Relaxed structures: Sc3InN4

One point defect at a time was put into Sc3InN4: Sc vacancy (site 1 of 2); In-on-Sc antisite (site 2 of 2). The perfect cell has 32 atoms. Its lattice was held, and the atoms relaxed.

A neutral Sc vacancy (site 1 of 2) in Sc3InN4 (I4/mmm), 32-atom cell, spin-polarized, relaxed in PBEsol (VASP):
{"group": "I-42m", "cell": {"a": 6.387, "c": 18.137}, "sites": [["In", "8i", 0.2448, 0.2448, 0.62], ["N", "4e", 0, 0, 0.1252], ["N", "4e", 0, 0, 0.3656], ["N", "8h", 0, 0.5, 0.1245], ["N", "8i", 0.2369, 0.2369, 0.9943], ["N", "8i", 0.2496, 0.2496, 0.7543], ["Sc", "2a", 0, 0, 0], ["Sc", "4c", 0, 0.5, 0], ["Sc", "4d", 0, 0.5, 0.25], ["Sc", "4e", 0, 0, 0.2465], ["Sc", "8i", 0.2427, 0.2427, 0.3766]]}

A neutral In-on-Sc antisite (site 2 of 2) in Sc3InN4 (I4/mmm), 32-atom cell, relaxed in PBEsol (VASP):
{"group": "I4/mmm", "cell": {"a": 6.387, "c": 18.137}, "sites": [["In", "2a", 0, 0, 0], ["In", "4c", 0, 0.5, 0], ["In", "4e", 0, 0, 0.2511], ["N", "4e", 0, 0, 0.1247], ["N", "4e", 0, 0, 0.3791], ["N", "8f", 0.25, 0.25, 0.25], ["N", "8g", 0, 0.5, 0.1297], ["N", "8h", 0.2461, 0.2461, 0.5], ["Sc", "2b", 0, 0, 0.5], ["Sc", "4d", 0, 0.5, 0.25], ["Sc", "16m", 0.2498, 0.2498, 0.1257]]}
